Computed properties of ZrPt2S4Te2 (C2/m)

This crystal was modelled from VPt2S4Te2 (C2/m; itself made from PtS2 by substitution) by replacing V by Zr.

How was it computed?
Structure relaxed by r2SCAN+D3(BJ) in the program VASP. Also run on that structure: the hybrid HSE06+D3(BJ) (VASP). Relaxed separately: rev-vdW-DF2 (VASP).

Computing times, on virtual CPUs of a shared Intel Xeon server
Method | k-points | One run
r2SCAN+D3(BJ) (VASP) | 9×6×9 | not given
r2SCAN+D3(BJ) (GPAW) | 9×6×9 | 20 min on 8 CPUs
rev-vdW-DF2 (VASP) | 9×6×9 | not given
MVS (VASP) | 9×6×9 | not given
HSE06+D3(BJ) (VASP) | 8×6×8 | not given
One run is the wall time to compute the 9-atom cell from scratch, at fixed geometry with those k-points, plus any analysis of its bands, orbitals and charges, which differs between methods. HSE06+D3(BJ) (VASP) takes its exact exchange from every second k-point along each axis.

A machine-learned potential finds that this structure, once disturbed, distorts and gains at least 15 meV per atom. Spin-orbit coupling is left out of the properties listed below, though the crystal holds Pt and Te. The formation energy's elemental references include the S8 molecule.

Where are the atoms?
The crystal is monoclinic (C2/m). Its primitive cell in extended XYZ format, in Å:
9
Lattice="0 3.6108 0 -0.2178 0 6.2606 9.188 -1.8054 -0.4366" pbc="T T T"
S 6.995 0 0.899
S 1.975 1.805 4.925
S 4.762 0 4.737
S 4.208 1.805 1.087
Zr 0 1.805 0
Te 7.79 1.805 3.91
Te 1.181 0 1.914
Pt 5.864 1.805 5.859
Pt 3.106 0 -0.035

Zr has 2 S at 2.57 and 4 Te at 2.88 Å.

What does the calculation predict?
Band gap (eV): r2SCAN+D3(BJ) gives 0.23, HSE06+D3(BJ) gives 0.63, rev-vdW-DF2 gives 0.13
Formation energy (eV/atom): r2SCAN+D3(BJ) gives −0.682, rev-vdW-DF2 gives −0.616
Volume per atom (Å³): r2SCAN+D3(BJ) gives 23.04, rev-vdW-DF2 gives 22.90